Relaxed structures: TiAgAl2

In TiAgAl2, every Ag atom was replaced by Cu or Rh. Each began in the structure of TiAgAl2, and the atoms and the lattice relaxed within its symmetry.

TiAgAl2 (P-6m2), relaxed in PBEsol:
{"group": "P-6m2", "cell": {"a": 2.886, "c": 8.904}, "sites": [["Ag", "1f", "2/3", "1/3", 0.5], ["Al", "2h", "1/3", "2/3", 0.2512], ["Ti", "1e", "2/3", "1/3", 0]]}

TiCuAl2 (P-6m2), relaxed in r2SCAN:
{"group": "P-6m2", "cell": {"a": 2.822, "c": 8.593}, "sites": [["Al", "2h", "1/3", "2/3", 0.2675], ["Cu", "1f", "2/3", "1/3", 0.5], ["Ti", "1e", "2/3", "1/3", 0]]}

TiRhAl2 (P-6m2), held on the lattice of TiAgAl2, relaxed in PBEsol:
{"group": "P-6m2", "cell": {"a": 2.886, "c": 8.904}, "sites": [["Al", "2h", "1/3", "2/3", 0.2757], ["Rh", "1f", "2/3", "1/3", 0.5], ["Ti", "1e", "2/3", "1/3", 0]]}
